Crystal record: CaRu3SnGe (P-6m2)

CaRu3SnGe was derived from CaRh3GaGe (P-6m2) by replacing Ga by Sn, then replacing Rh by Ru.

The geometry is from PBEsol (our DFT code, 420 eV cutoff) under symmetry constraints. Values from the hybrid HSE06 (our DFT code) and the machine-learned potential PET-OMat-S follow a separate relaxation.

Computing times, on virtual CPUs of a shared AMD EPYC server
Method | k-points | One run
PBEsol (our DFT code) | 8×8×10 | 71 s on 1 CPU
r2SCAN (our DFT code) | 8×8×10 | 89 s on 1 CPU
mBEEF (VASP) | 8×8×10 | not given
HSE06 (our DFT code) | 7×7×8 | 2.6 min on 8 CPUs
PET-OMat-S | n/a | 1 s on 1 CPU
PBEsol+DMFT (w2dynamics) | 12×10×10 | not given
One run is the wall time to compute the 6-atom cell from scratch, at fixed geometry with those k-points, plus any analysis of its bands, orbitals and charges, which differs between methods. DMFT's k-points and times are for primitive cells, which can have fewer atoms, and one run covers its bands and all the iterations of its loop.

A machine-learned potential finds that this structure, once disturbed, distorts and gains at least 18 meV per atom. HSE06 tends to make a metal's bands too wide and its moments too large, so a GGA is often nearer to measurement. The density of states is a broadened average over interpolated bands, and can be 20% or more from the value at the Fermi level itself. Bulk CaRu3SnGe was computed with parallel spins. At its relaxed geometry under PBEsol, the lower of two antiparallel starts ends within 15 meV per magnetic atom, so the true order is left open.

Property | PBEsol | HSE06 | PET-OMat-S
Formation energy (eV/atom) | −0.079 | n/a | −0.094
Spin moment per atom (μB) | 0.16 | 0.33 | n/a
Volume per atom (Å³) | 18.13 | n/a | 18.72
Density of states at E_F (states/eV per atom) | 1.23 | 0.44 | n/a
Highest phonon at Γ (cm⁻¹) | 285 | n/a | 270

It has no band gap in PBEsol, and the states at the Fermi level are mainly Ru d. It has none in HSE06 either. LDA in the program GPAW disagrees on the spin moment per atom, giving 0.00 μB. Dynamical mean-field theory (PBEsol+DMFT in w2dynamics; U = 4.7 eV and J = 0.62 eV on Ru d) describes the paramagnet at 600 K. Such results depend on U and J. The paramagnet is a Fermi liquid. It has a mass enhancement of 1.5 and no large unscreened d moment.

At 0 K, PBEsol finds it unstable, with imaginary vibration at the zone centre (down to 144i cm⁻¹), though HSE06 finds no imaginary vibration at the zone centre.

The crystal is hexagonal (P-6m2). Its primitive cell in POSCAR format:
CaRu3SnGe
1.0
5.6174 0 0
-2.8087 4.8648 0
0 0 3.9802
Ca Sn Ge Ru
1 1 1 3
Direct
0 0 0
0.3333 0.6667 0
0.6667 0.3333 0
0.5076 0.4924 0.5
0.9849 0.4924 0.5
0.5076 0.0151 0.5